Relaxed structures: IrNiSi2

In IrNiSi2, every Ni atom was replaced by Pd or Pt. Each began in the structure of IrNiSi2, and the atoms and the lattice relaxed within its symmetry.

IrNiSi2 (Pmm2), relaxed in rSCAN (VASP):
{"group": "Pmm2", "cell": {"a": 2.896, "b": 3.507, "c": 14.828}, "sites": [["Ir", "1a", 0, 0, 0.8974], ["Ir", "1d", 0.5, 0.5, 0.1206], ["Ir", "1d", 0.5, 0.5, 0.762], ["Ni", "1a", 0, 0, 0.2356], ["Ni", "1a", 0, 0, 0.5449], ["Ni", "1d", 0.5, 0.5, 0.4454], ["Si", "1a", 0, 0, 0.0611], ["Si", "1a", 0, 0, 0.3886], ["Si", "1a", 0, 0, 0.7031], ["Si", "1d", 0.5, 0.5, 0.2881], ["Si", "1d", 0.5, 0.5, 0.5993], ["Si", "1d", 0.5, 0.5, 0.9538]]}

IrPdSi2 (Pmm2), relaxed in PBE (VASP):
{"group": "Pmm2", "cell": {"a": 3.0, "b": 3.659, "c": 15.401}, "sites": [["Ir", "1a", 0, 0, 0.8959], ["Ir", "1d", 0.5, 0.5, 0.1072], ["Ir", "1d", 0.5, 0.5, 0.771], ["Pd", "1a", 0, 0, 0.2259], ["Pd", "1a", 0, 0, 0.5564], ["Pd", "1d", 0.5, 0.5, 0.4431], ["Si", "1a", 0, 0, 0.0526], ["Si", "1a", 0, 0, 0.3864], ["Si", "1a", 0, 0, 0.7215], ["Si", "1d", 0.5, 0.5, 0.2782], ["Si", "1d", 0.5, 0.5, 0.6147], ["Si", "1d", 0.5, 0.5, 0.9471]]}

IrPtSi2 (Pmm2), unstable to distortion according to a learned potential, relaxed in PBE (VASP):
{"group": "Pmm2", "cell": {"a": 3.067, "b": 3.642, "c": 15.358}, "sites": [["Ir", "1a", 0, 0, 0.8954], ["Ir", "1d", 0.5, 0.5, 0.1067], ["Ir", "1d", 0.5, 0.5, 0.7702], ["Pt", "1a", 0, 0, 0.2293], ["Pt", "1a", 0, 0, 0.5594], ["Pt", "1d", 0.5, 0.5, 0.4388], ["Si", "1a", 0, 0, 0.0526], ["Si", "1a", 0, 0, 0.388], ["Si", "1a", 0, 0, 0.7223], ["Si", "1d", 0.5, 0.5, 0.2766], ["Si", "1d", 0.5, 0.5, 0.614], ["Si", "1d", 0.5, 0.5, 0.9467]]}

IrPtSi2 (Pmm2), unstable to distortion according to a learned potential, relaxed in rSCAN (VASP):
{"group": "Pmm2", "cell": {"a": 3.06, "b": 3.606, "c": 15.274}, "sites": [["Ir", "1a", 0, 0, 0.8958], ["Ir", "1d", 0.5, 0.5, 0.1069], ["Ir", "1d", 0.5, 0.5, 0.7695], ["Pt", "1a", 0, 0, 0.2299], ["Pt", "1a", 0, 0, 0.5592], ["Pt", "1d", 0.5, 0.5, 0.4386], ["Si", "1a", 0, 0, 0.0526], ["Si", "1a", 0, 0, 0.3879], ["Si", "1a", 0, 0, 0.7218], ["Si", "1d", 0.5, 0.5, 0.2769], ["Si", "1d", 0.5, 0.5, 0.6138], ["Si", "1d", 0.5, 0.5, 0.9471]]}

IrPtSi2 (Pmm2), held on the lattice of IrNiSi2, relaxed in PBE (VASP):
{"group": "Pmm2", "cell": {"a": 2.913, "b": 3.543, "c": 14.927}, "sites": [["Ir", "1a", 0, 0, 0.8935], ["Ir", "1d", 0.5, 0.5, 0.1084], ["Ir", "1d", 0.5, 0.5, 0.7722], ["Pt", "1a", 0, 0, 0.227], ["Pt", "1a", 0, 0, 0.5576], ["Pt", "1d", 0.5, 0.5, 0.4412], ["Si", "1a", 0, 0, 0.0513], ["Si", "1a", 0, 0, 0.386], ["Si", "1a", 0, 0, 0.7203], ["Si", "1d", 0.5, 0.5, 0.2792], ["Si", "1d", 0.5, 0.5, 0.6154], ["Si", "1d", 0.5, 0.5, 0.9481]]}
